Relaxed structures: IrO2

In IrO2, one Ir atom in 8 was replaced by Al or Rh. All runs used one cell of 24 atoms, in which the atoms and the lattice relaxed.

Al substituting for Ir in IrO2 (P42/mnm), 1 in 8, relaxed in PBEsol (VASP):
{"group": "Immm", "cell": {"a": 6.322, "b": 6.332, "c": 12.494}, "sites": [["Al", "2d", 0, 0.5, 0], ["Ir", "2b", 0, 0.5, 0.5], ["Ir", "4i", 0, 0, 0.1235], ["Ir", "4i", 0, 0, 0.375], ["Ir", "4j", 0, 0.5, 0.2462], ["O", "4g", 0, 0.1975, 0], ["O", "4h", 0, 0.192, 0.5], ["O", "8l", 0, 0.192, 0.2493], ["O", "8m", 0.1895, 0.5, 0.1197], ["O", "8m", 0.1922, 0.5, 0.3742]]}

Rh substituting for Ir in IrO2 (P42/mnm), 1 in 8, relaxed in PBEsol (VASP):
{"group": "Immm", "cell": {"a": 6.336, "b": 6.347, "c": 12.613}, "sites": [["Ir", "2b", 0, 0.5, 0.5], ["Ir", "4i", 0, 0, 0.1246], ["Ir", "4i", 0, 0, 0.3751], ["Ir", "4j", 0, 0.5, 0.2491], ["O", "4g", 0, 0.1904, 0], ["O", "4h", 0, 0.1915, 0.5], ["O", "8l", 0, 0.1915, 0.2497], ["O", "8m", 0.1914, 0.5, 0.3747], ["O", "8m", 0.1921, 0.5, 0.1248], ["Rh", "2d", 0, 0.5, 0]]}
